Relaxed structures: Nb3Ni2

Shear strain was applied to Nb3Ni2 between [11-20] and [0001]. The strain is the decrease of the right angle between them, in hundredths of a radian. Only the atoms relaxed in the strained cells.

Nb3Ni2 (P63/mmc), relaxed in r2SCAN+rVV10:
{"group": "P6_3/mmc", "cell": {"a": 3.79, "c": 13.117}, "sites": [["Nb", "2b", 0, 0, 0.25], ["Nb", "4f", "1/3", "2/3", 0.5658], ["Ni", "4f", "1/3", "2/3", 0.1566]]}

Nb3Ni2 (P63/mmc), +1.12% shear strain between [11-20] and [0001], relaxed in r2SCAN:
{"group": "C2/c", "cell": {"a": 3.803, "b": 6.586, "c": 13.143, "beta": 90.64}, "sites": [["Nb", "4e", 0, 0, 0.75], ["Nb", "8f", 0.0012, 0.3333, 0.4342], ["Ni", "8f", 0.0006, 0.3333, 0.6566]]}

Nb3Ni2 (P63/mmc), +1.12% shear strain between [11-20] and [0001], relaxed in PBEsol:
{"group": "C2/c", "cell": {"a": 3.785, "b": 6.556, "c": 13.006, "beta": 90.64}, "sites": [["Nb", "4e", 0, 0, 0.75], ["Nb", "8f", 0.0012, 0.3333, 0.4345], ["Ni", "8f", 0.0007, 0.3333, 0.6561]]}

Nb3Ni2 (P63/mmc), +1.12% shear strain between [11-20] and [0001], relaxed in r2SCAN+rVV10:
{"group": "C2/c", "cell": {"a": 3.79, "b": 6.565, "c": 13.117, "beta": 90.64}, "sites": [["Nb", "4e", 0, 0, 0.75], ["Nb", "8f", 0.0012, 0.3333, 0.4342], ["Ni", "8f", 0.0006, 0.3333, 0.6566]]}

Nb3Ni2 (P63/mmc), +1.12% shear strain between [11-20] and [0001], relaxed in HSE06:
{"group": "C2/c", "cell": {"a": 3.762, "b": 6.516, "c": 13.242, "beta": 90.64}, "sites": [["Nb", "4e", 0, 0.0001, 0.75], ["Nb", "8f", 0.0008, 0.3333, 0.4354], ["Ni", "8f", 0.0009, 0.3333, 0.6576]]}

Nb3Ni2 (P63/mmc), +2.25% shear strain between [11-20] and [0001], relaxed in r2SCAN:
{"group": "C2/c", "cell": {"a": 3.803, "b": 6.586, "c": 13.144, "beta": 91.29}, "sites": [["Nb", "4e", 0, 0.0001, 0.75], ["Nb", "8f", 0.0024, 0.3333, 0.4341], ["Ni", "8f", 0.0013, 0.3333, 0.6565]]}

Nb3Ni2 (P63/mmc), +2.25% shear strain between [11-20] and [0001], relaxed in PBEsol:
{"group": "C2/c", "cell": {"a": 3.785, "b": 6.556, "c": 13.006, "beta": 91.29}, "sites": [["Nb", "4e", 0, 0.0001, 0.75], ["Nb", "8f", 0.0024, 0.3333, 0.4344], ["Ni", "8f", 0.0014, 0.3333, 0.6561]]}

Nb3Ni2 (P63/mmc), +2.25% shear strain between [11-20] and [0001], relaxed in r2SCAN+rVV10:
{"group": "C2/c", "cell": {"a": 3.791, "b": 6.565, "c": 13.118, "beta": 91.29}, "sites": [["Nb", "4e", 0, 0.0001, 0.75], ["Nb", "8f", 0.0024, 0.3333, 0.4341], ["Ni", "8f", 0.0012, 0.3332, 0.6566]]}

Nb3Ni2 (P63/mmc), +2.25% shear strain between [11-20] and [0001], relaxed in HSE06:
{"group": "C2/c", "cell": {"a": 3.762, "b": 6.516, "c": 13.242, "beta": 91.29}, "sites": [["Nb", "4e", 0, 0.0002, 0.75], ["Nb", "8f", 0.0015, 0.3332, 0.4354], ["Ni", "8f", 0.0018, 0.3333, 0.6576]]}

Nb3Ni2 (P63/mmc), +3.38% shear strain between [11-20] and [0001], relaxed in r2SCAN:
{"group": "C2/c", "cell": {"a": 3.803, "b": 6.586, "c": 13.145, "beta": 91.94}, "sites": [["Nb", "4e", 0, 0.0002, 0.75], ["Nb", "8f", 0.0037, 0.3333, 0.434], ["Ni", "8f", 0.0019, 0.3332, 0.6565]]}

Nb3Ni2 (P63/mmc), +3.38% shear strain between [11-20] and [0001], relaxed in PBEsol:
{"group": "C2/c", "cell": {"a": 3.786, "b": 6.556, "c": 13.007, "beta": 91.94}, "sites": [["Nb", "4e", 0, 0.0003, 0.75], ["Nb", "8f", 0.0037, 0.3333, 0.4343], ["Ni", "8f", 0.0022, 0.3332, 0.6561]]}

Nb3Ni2 (P63/mmc), +3.38% shear strain between [11-20] and [0001], relaxed in r2SCAN+rVV10:
{"group": "C2/c", "cell": {"a": 3.791, "b": 6.565, "c": 13.119, "beta": 91.94}, "sites": [["Nb", "4e", 0, 0.0002, 0.75], ["Nb", "8f", 0.0037, 0.3334, 0.434], ["Ni", "8f", 0.0018, 0.3331, 0.6565]]}

Nb3Ni2 (P63/mmc), +3.38% shear strain between [11-20] and [0001], relaxed in HSE06:
{"group": "C2/c", "cell": {"a": 3.763, "b": 6.516, "c": 13.243, "beta": 91.94}, "sites": [["Nb", "4e", 0, 0.0003, 0.75], ["Nb", "8f", 0.0024, 0.333, 0.4353], ["Ni", "8f", 0.0026, 0.3332, 0.6576]]}
